TaNbAu8 (P4/m)

This crystal was built from TaAu4 (I4/m) by replacing 50% of the Ta by Sc in an ordered pattern, then replacing Sc by Nb.

The geometry is from r2SCAN (our DFT code, 500 eV cutoff) under symmetry constraints. Single-point runs followed with the hybrid HSE06 (our DFT code). Values from PBEsol (GPAW) and the machine-learned potential MACE-MPA-0 follow a separate relaxation.

Computing times, on virtual CPUs of a shared Intel Xeon server
Method | k-points | One run
r2SCAN (our DFT code) | 8×5×5 | 86 s on 1 CPU
r2SCAN (VASP) | 8×5×5 | not given
PBEsol (GPAW) | 8×5×5 | not given
MGGAC (VASP) | 8×5×5 | not given
r2SCAN+SOC (our DFT code) | 8×5×5 | 3.1 min on 2 CPUs
HSEsol (our DFT code) | 8×5×5 | 96 s on 8 CPUs
HSE06 (our DFT code) | 8×5×5 | 1.9 min on 8 CPUs
MACE-MPA-0 | n/a | under 1 s on 1 CPU
One run is the wall time to compute the 10-atom cell from scratch, at fixed geometry with those k-points, plus any analysis of its bands, orbitals and charges, which differs between methods.

HSE06 tends to make a metal's bands too wide and its moments too large, so a GGA is often nearer to measurement. The density of states is a broadened average over interpolated bands, and can be 20% or more from the value at the Fermi level itself.

The crystal is tetragonal (P4/m). Its primitive cell in extended XYZ format, in Å:
10
Lattice="0 0 4.2266 -6.4075 0 0 0 -6.4075 0" pbc="T T T"
Nb 0 0 0
Ta -3.204 -3.204 2.113
Au -3.86 -5.095 0
Au -0.696 -1.89 2.113
Au -5.712 -4.518 2.113
Au -2.548 -1.312 0
Au -5.095 -2.548 0
Au -1.89 -5.712 2.113
Au -4.518 -0.696 2.113
Au -1.312 -3.86 0

At 0 K, MACE-MPA-0 finds no imaginary vibration in a supercell of 80 atoms.

Formation energy (eV/atom): r2SCAN gives −0.005, PBEsol gives −0.038, MACE-MPA-0 gives −0.022
Volume per atom (Å³): r2SCAN gives 17.35, PBEsol gives 17.12, MACE-MPA-0 gives 17.65
Bulk modulus (GPa): MACE-MPA-0 gives 165
Density of states at E_F (states/eV per atom): r2SCAN gives 0.75, HSE06 gives 0.57, PBEsol gives 0.83

It has no band gap in r2SCAN, and the states at the Fermi level are mainly Nb d, Ta d and Au d. It has none in HSEsol or HSE06 either.